VGeO4 (Cmmm)

VGeO4 was modelled from MnGeO4 (Cmmm; itself made from MnO2 by substitution) by replacing Mn by V.

How was it computed?
The geometry is from PBE (Quantum ESPRESSO, 40 Ry cutoff) under symmetry constraints. Values from the machine-learned potential SevenNet-l3i5 follow a separate relaxation.

Computing times, on virtual CPUs of a shared server
Method | k-points | One run
PBE (Quantum ESPRESSO) | 9×9×14 | 1.9 min on 8 CPUs
SevenNet-l3i5 | n/a | under 1 s on 1 CPU
One run is the wall time to compute the 6-atom cell from scratch, at fixed geometry with those k-points, plus any analysis of its bands, orbitals and charges, which differs between methods.

The density of states is a broadened average over interpolated bands, and can be 20% or more from the value at the Fermi level itself. PBE often misses the gap of magnetic compounds like this one. Bulk VGeO4 was computed with parallel spins. At its relaxed geometry under PBE, one antiparallel start ends within 15 meV per magnetic atom, so the true order is left open.

Where are the atoms?
data_VGeO4
_symmetry_space_group_name_H-M 'Cmmm'
_symmetry_Int_Tables_number 65
_cell_length_a 6.413
_cell_length_b 6.449
_cell_length_c 2.882
_cell_angle_alpha 90
_cell_angle_beta 90
_cell_angle_gamma 90
loop_
_atom_site_label
_atom_site_fract_x
_atom_site_fract_y
_atom_site_fract_z
O1 0.3062 0 0
O2 0 0.1977 0.5
V1 0 0 0
Ge1 0 0.5 0.5

What is known of its stability?
At 0 K, SevenNet-l3i5 finds no imaginary vibration in a supercell of 48 atoms.

What does the calculation predict?
Property | PBE | SevenNet-l3i5
Formation energy (eV/atom) | −1.947 | n/a
Spin moment per atom (μB) | 0.16 | n/a
Volume per atom (Å³) | 9.93 | 10.05
Bulk modulus (GPa) | n/a | 238
Density of states at E_F (states/eV per atom) | 0.48 | n/a

It has no band gap in PBE, and the states at the Fermi level are mainly V d.